Relaxed structures: Co2NiCu3Al6

In Co2NiCu3Al6, one Cu atom in 9 (site 2 of 3) was replaced by Zn or Pd. All runs used one cell of 36 atoms, in which the atoms and the lattice relaxed.

Co2NiCu3Al6 (Cm), spin-polarized, relaxed in PBEsol:
{"group": "Cm", "cell": {"a": 8.177, "b": 5.763, "c": 6.486, "beta": 108.28}, "sites": [["Al", "4b", 0.0799, 0.25, 0.3215], ["Al", "4b", 0.2512, 0.2536, 0.0046], ["Al", "4b", 0.4189, 0.2528, 0.674], ["Co", "2a", 0.0004, 0, 0.9997], ["Co", "2a", 0.499, 0, 0.9969], ["Cu", "2a", 0.1667, 0.5, 0.6642], ["Cu", "2a", 0.1675, 0, 0.6687], ["Cu", "2a", 0.333, 0, 0.3344], ["Ni", "2a", 0.3334, 0.5, 0.3358]]}

Co2NiCu3Al6 (Cm), spin-polarized, relaxed in r2SCAN (doubtful):
{"group": "Cm", "cell": {"a": 8.171, "b": 5.805, "c": 6.479, "beta": 108.14}, "sites": [["Al", "4b", 0.08, 0.2501, 0.3218], ["Al", "4b", 0.2512, 0.2541, 0.0048], ["Al", "4b", 0.4187, 0.2528, 0.6736], ["Co", "2a", 0.0007, 0, 0.9999], ["Co", "2a", 0.4985, 0, 0.9964], ["Cu", "2a", 0.1669, 0.5, 0.6648], ["Cu", "2a", 0.1675, 0, 0.6698], ["Cu", "2a", 0.3327, 0, 0.3328], ["Ni", "2a", 0.3336, 0.5, 0.336]]}

Co2NiCu3Al6 (Cm), spin-polarized, relaxed in HSE06 (doubtful):
{"group": "Cm", "cell": {"a": 8.198, "b": 5.934, "c": 6.499, "beta": 108.51}, "sites": [["Al", "4b", 0.0806, 0.2502, 0.3227], ["Al", "4b", 0.2516, 0.2555, 0.0062], ["Al", "4b", 0.4178, 0.2543, 0.6713], ["Co", "2a", 0.0012, 0, 0.0004], ["Co", "2a", 0.4978, 0, 0.9953], ["Cu", "2a", 0.1672, 0.5, 0.6665], ["Cu", "2a", 0.1672, 0, 0.6699], ["Cu", "2a", 0.3319, 0, 0.3309], ["Ni", "2a", 0.3346, 0.5, 0.3367]]}

Zn substituting for Cu (site 2 of 3) in Co2NiCu3Al6 (Cm), 1 in 9, spin-polarized, relaxed in PBEsol:
36
Lattice="-2.0451 0 6.1562 8.179 0 -0.0005 -4.0895 8.7006 0.0002" pbc="T T T"
Co 0.022 0 0.015
Co 4.068 0 0.001
Al 6.136 1.425 0.03
Co 4.098 2.909 0.007
Al 2.045 4.325 0.027
Al -2.045 4.375 0.027
Co 0.009 5.792 0.007
Al 2.047 7.276 0.03
Zn 2.044 0 2.041
Al -0.035 1.475 1.977
Al 4.124 1.477 1.985
Al 4.089 4.349 1.98
Al -0.001 4.352 1.98
Al 0.034 7.224 1.985
Al 4.054 7.225 1.977
Ni 6.133 0 2.074
Cu -2.045 2.924 2.058
Ni 2.042 2.883 2.066
Ni -2.048 5.817 2.067
Cu 2.044 5.776 2.058
Cu 0.001 0 4.112
Cu 4.089 0 4.086
Cu -0.001 2.913 4.068
Cu 4.093 2.901 4.124
Al 2.045 4.331 4.148
Al -2.044 4.369 4.149
Cu 0.004 5.8 4.125
Cu 4.088 5.787 4.068
Al -2.045 1.434 4.152
Al 2.046 1.485 4.181
Al -2.044 7.215 4.181
Al 2.044 7.266 4.152
Al -0.003 1.508 6.146
Co -2.053 2.903 6.133
Co 2.036 5.797 6.133
Al -4.092 7.193 6.146

Zn substituting for Cu (site 2 of 3) in Co2NiCu3Al6 (Cm), 1 in 9, spin-polarized, relaxed in r2SCAN (doubtful):
36
Lattice="-2.0435 0 6.1741 8.1969 0 0.0077 -4.0984 8.7083 -0.0038" pbc="T T T"
Co 0.022 0 0.014
Al 6.15 1.425 0.037
Co 4.107 2.909 0.011
Al 2.049 4.329 0.03
Al -2.049 4.38 0.026
Co 0.008 5.799 0.007
Al 2.051 7.283 0.033
Zn 2.051 0 2.043
Al -0.034 1.477 1.983
Al 4.135 1.476 1.995
Al 0.001 4.355 1.986
Al 4.099 4.353 1.99
Al 0.036 7.233 1.991
Al 4.064 7.232 1.987
Ni 6.149 0 2.089
Cu -2.047 2.925 2.056
Ni 2.05 2.884 2.076
Ni -2.049 5.824 2.073
Cu 2.052 5.783 2.059
Cu 0.004 0 4.128
Cu 4.103 0 4.107
Cu 0.005 2.915 4.086
Cu 4.103 2.904 4.145
Cu 0.005 5.805 4.141
Cu 4.103 5.794 4.09
Al -2.046 1.435 4.163
Al 2.055 1.485 4.196
Al 2.054 4.336 4.163
Al -2.044 4.372 4.16
Al -2.044 7.223 4.192
Al 2.053 7.273 4.167
Co 2.034 0 6.177
Al 0.003 1.508 6.166
Co -2.053 2.905 6.15
Co 2.046 5.803 6.154
Al -4.095 7.201 6.162

Zn substituting for Cu (site 2 of 3) in Co2NiCu3Al6 (Cm), 1 in 9, spin-polarized, relaxed in HSE06 (doubtful):
36
Lattice="-2.067 0 6.1638 8.2022 0 -0.0219 -4.1011 8.9558 0.0109" pbc="T T T"
Co 0.028 0 0.024
Al 6.154 1.457 0.02
Co 4.114 2.992 -0.003
Al 2.051 4.443 0.03
Al -2.05 4.513 0.041
Co 0.013 5.964 0.008
Al 2.053 7.499 0.031
Zn 2.046 0 2.019
Al -0.036 1.524 1.989
Al 4.137 1.524 1.98
Cu -2.052 3.01 2.042
Al 0 4.48 1.987
Al 4.101 4.476 1.977
Cu 2.049 5.946 2.031
Al 0.035 7.432 1.991
Al 4.065 7.432 1.978
Ni 6.155 0 2.063
Ni 2.055 2.967 2.064
Ni -2.046 5.989 2.075
Cu -0.018 0 4.124
Cu 4.083 0 4.087
Al 6.133 1.467 4.124
Cu -0.018 3.001 4.086
Cu 4.083 2.987 4.122
Al -2.067 4.505 4.14
Al 2.034 4.45 4.129
Cu -0.018 5.969 4.133
Cu 4.083 5.954 4.075
Al 2.032 7.489 4.135
Al 2.034 1.541 4.16
Al -2.067 7.415 4.171
Co 2.011 0 6.143
Co -2.079 2.987 6.133
Co 2.022 5.968 6.122
Al -0.017 1.568 6.156
Al -4.118 7.388 6.167

Pd substituting for Cu (site 2 of 3) in Co2NiCu3Al6 (Cm), 1 in 9, spin-polarized, relaxed in PBEsol:
36
Lattice="-2.0461 0 6.1822 8.2102 0 0.0085 -4.1051 8.6379 -0.0043" pbc="T T T"
Al 6.159 1.417 0.028
Al 2.051 1.474 0.014
Co 4.116 2.888 0.007
Al -2.052 4.346 0.028
Al 2.053 4.292 0.032
Co 0.011 5.75 0.003
Al -2.054 7.164 0.01
Al 2.054 7.221 0.024
Al -0.025 1.457 1.978
Al 4.127 1.46 1.991
Al -0.002 4.318 1.987
Al 4.103 4.32 1.991
Al 0.022 7.178 1.987
Al 4.08 7.181 1.982
Pd 2.051 0 2.097
Ni 6.155 0 2.075
Cu -2.055 2.889 2.065
Ni 2.049 2.887 2.084
Cu 2.05 5.749 2.069
Ni -2.056 5.751 2.079
Cu 0.009 0 4.128
Cu 4.111 0 4.1
Cu 0.002 2.886 4.1
Cu 4.12 2.887 4.147
Cu 0.015 5.751 4.142
Cu 4.107 5.752 4.104
Al -2.046 1.42 4.164
Al 2.061 1.473 4.205
Al -2.044 4.34 4.167
Al 2.061 4.298 4.172
Al -2.044 7.165 4.201
Al 2.059 7.217 4.168
Co 2.064 0 6.172
Co 6.16 0 6.187
Co -2.055 2.884 6.156
Co 2.051 5.754 6.161

Pd substituting for Cu (site 2 of 3) in Co2NiCu3Al6 (Cm), 1 in 9, spin-polarized, relaxed in r2SCAN (doubtful):
36
Lattice="-2.0336 0 6.162 8.191 0 0.0189 -4.0955 8.7504 -0.0094" pbc="T T T"
Al 6.145 1.44 0.039
Al 2.047 1.503 0.018
Co 4.107 2.929 0.014
Al 2.049 4.346 0.036
Al -2.047 4.404 0.026
Co 0.012 5.821 0.004
Al -2.049 7.248 0.009
Al 2.05 7.311 0.03
Al -0.023 1.479 1.974
Al 4.119 1.482 1.996
Al 0 4.373 1.984
Al 4.096 4.377 1.994
Al 0.023 7.269 1.987
Al 4.073 7.271 1.983
Pd 2.046 0 2.092
Ni 6.142 0 2.079
Ni 2.047 2.929 2.078
Cu 6.143 2.928 2.065
Ni -2.048 5.822 2.068
Cu 2.048 5.823 2.056
Cu 0.012 0 4.121
Cu 4.111 0 4.105
Al -2.035 1.445 4.142
Cu 0.01 2.928 4.094
Cu 4.113 2.929 4.148
Al -2.035 4.396 4.149
Cu 0.018 5.821 4.138
Cu 4.105 5.822 4.103
Al 2.062 1.499 4.19
Al 2.061 4.354 4.158
Al -2.034 7.251 4.18
Al 2.06 7.305 4.152
Co -2.042 2.924 6.134
Co 2.053 5.826 6.143
Co 2.067 0 6.154
Co 6.156 0 6.168

Pd substituting for Cu (site 2 of 3) in Co2NiCu3Al6 (Cm), 1 in 9, spin-polarized, relaxed in HSE06 (doubtful):
36
Lattice="-2.0671 0 6.1968 8.2327 0 -0.0118 -4.1163 8.894 0.0059" pbc="T T T"
Al 2.062 1.528 0.027
Al 6.17 1.452 0.026
Co 4.126 2.973 0.002
Al 2.058 4.413 0.035
Al -2.058 4.481 0.041
Co 0.01 5.921 0.008
Al -2.054 7.366 0.033
Al 2.054 7.442 0.032
Al -0.02 1.496 1.993
Al 4.135 1.498 1.998
Cu 6.171 2.971 2.034
Al 0 4.445 1.997
Al 4.116 4.449 1.991
Cu 2.055 5.923 2.04
Al 0.019 7.396 2.004
Al 4.096 7.398 1.988
Pd 2.055 0 2.103
Ni 6.178 0 2.053
Ni 2.06 2.99 2.084
Ni -2.056 5.904 2.09
Cu -0.002 0 4.144
Cu 4.102 0 4.119
Al 6.169 1.462 4.128
Cu -0.008 2.979 4.125
Cu 4.108 2.979 4.15
Cu 4.108 5.915 4.119
Al 2.053 7.432 4.134
Al 2.047 1.529 4.183
Al 2.049 4.42 4.158
Al -2.067 4.474 4.164
Cu -0.008 5.915 4.156
Al -2.069 7.365 4.189
Co -2.059 0 6.174
Co 2.039 0 6.176
Co -2.076 2.968 6.162
Co 2.04 5.926 6.156
